Ba4Te3SeS4 (Cm)

This crystal was derived from BaSeS (Cmcm) by replacing 75% of the Se by Te in an ordered pattern.

r2SCAN+D3(BJ): meta-GGA DFT (VASP), gave the structure
HSE06+D3: hybrid DFT (VASP), relaxed for itself
rev-vdW-DF2: plane-wave DFT (VASP), relaxed for itself

Computing times, on virtual CPUs of a shared Intel Xeon server
Method | k-points | One run
r2SCAN+D3(BJ) (VASP) | 5×5×3 | not given
r2SCAN+D3(BJ) (GPAW) | 5×5×3 | 2.2 min on 8 CPUs
rev-vdW-DF2 (VASP) | 5×5×3 | not given
SCAN+rVV10 (VASP) | 5×5×3 | not given
HSE06+D3 (VASP) | 3×3×2 | not given
One run is the wall time to compute the 12-atom cell from scratch, at fixed geometry with those k-points, plus any analysis of its bands, orbitals and charges, which differs between methods. Semilocal runs correct the energies, forces and stresses of HSE06+D3 (VASP) for a coarse k-mesh, and a single run's time leaves them out.

A machine-learned potential finds that this structure, once disturbed, distorts and gains at least 7 meV per atom. Spin-orbit coupling is left out of the properties listed below, though the crystal holds Te. The formation energy's elemental references include the S8 molecule. HSE06+D3 (VASP): In tests on layered crystals, this functional mostly had a layer's own lattice within 1%, but put the layers 2 to 3% too far apart. The HSE06+D3 k-mesh is coarse, which can put its gap about 0.05 eV off. The k-mesh alone changes the proportions of a cell here by 10.5%, so axial ratios and single lattice constants are uncertain by about that much.

The crystal is monoclinic (Cm). Its primitive cell in fractional coordinates:
a, b, c = 6.276, 6.276, 10.361 Å; α, β, γ = 78.27°, 101.73°, 90.47°
S 0.2908 0.9491 0.6213
S 0.8009 0.4592 0.6213
S 0.207 0.543 0.3826
S 0.7024 0.0476 0.3707
Te 0.3715 0.8848 0.8729
Te 0.8652 0.3785 0.8729
Te 0.6261 0.1239 0.1165
Se 0.1393 0.6107 0.1549
Ba 0.18 0.0695 0.296
Ba 0.6805 0.57 0.296
Ba 0.3207 0.4293 0.699
Ba 0.8157 0.9343 0.6959

Band gap (eV): r2SCAN+D3(BJ) gives 0.61, HSE06+D3 gives 1.19, rev-vdW-DF2 gives 0.10
Formation energy (eV/atom): r2SCAN+D3(BJ) gives −1.584, rev-vdW-DF2 gives −1.423
Volume per atom (Å³): r2SCAN+D3(BJ) gives 32.58, HSE06+D3 gives 32.74, rev-vdW-DF2 gives 32.38

In r2SCAN+D3(BJ) the gap is indirect; the valence edge is mainly Te p and S p; the conduction edge is mainly Te p and S p.